Na2LuAgI6 (Fm-3m)

Na2LuAgI6 was derived from K2YCuI6 (Fm-3m) by replacing Y by Lu, then replacing Cu by Ag, then replacing K by Na.

Method
PBEsol: plane-wave DFT (VASP), gave the structure
PBE0@PBE: hybrid DFT (GPAW), at the PBEsol geometry
PET-OMAD-S+D3(BJ): machine-learned potential, relaxed for itself

Computing times, on virtual CPUs of a shared server
Method | k-points | One run
PBEsol (VASP) | 4×4×4 | not given
PBE0@PBE (GPAW) | 2×2×2 | 70 s on 4 CPUs
PET-OMAD-S+D3(BJ) | n/a | under 1 s on 1 CPU
One run is the wall time to compute the 10-atom cell from scratch, at fixed geometry with those k-points, plus any analysis of its bands, orbitals and charges, which differs between methods.

A machine-learned potential finds that this structure, once disturbed, distorts and gains at least 154 meV per atom. Spin-orbit coupling is left out of the properties listed below, though the crystal holds I. The formation energy's elemental references include the I2 molecule.

Properties
Property | Method and value
Band gap (eV) | PBEsol gives 1.93, PBE0@PBE gives 3.72
Formation energy (eV/atom) | PBEsol gives −1.091, PET-OMAD-S+D3(BJ) gives −1.083
Volume per atom (Å³) | PBEsol gives 39.74, PET-OMAD-S+D3(BJ) gives 38.04
Harmonic-mean electron mass (m_e) | PBEsol gives 0.328

In PBEsol the gap is indirect; the valence edge is mainly I p and Ag d.

Stability
At 0 K, PBEsol finds it unstable, with imaginary vibration at the zone centre (down to 72i cm⁻¹).

Structure
The crystal is cubic (Fm-3m). Its primitive cell in POSCAR format:
Na2LuAgI6
1.0
0 5.8353 5.8353
5.8353 0 5.8353
5.8353 5.8353 0
Na Ag Lu I
2 1 1 6
Direct
0.75 0.75 0.75
0.25 0.25 0.25
0 0 0
0.5 0.5 0.5
0.7499 0.2501 0.2501
0.2501 0.2501 0.7499
0.2501 0.7499 0.7499
0.2501 0.7499 0.2501
0.7499 0.2501 0.7499
0.7499 0.7499 0.2501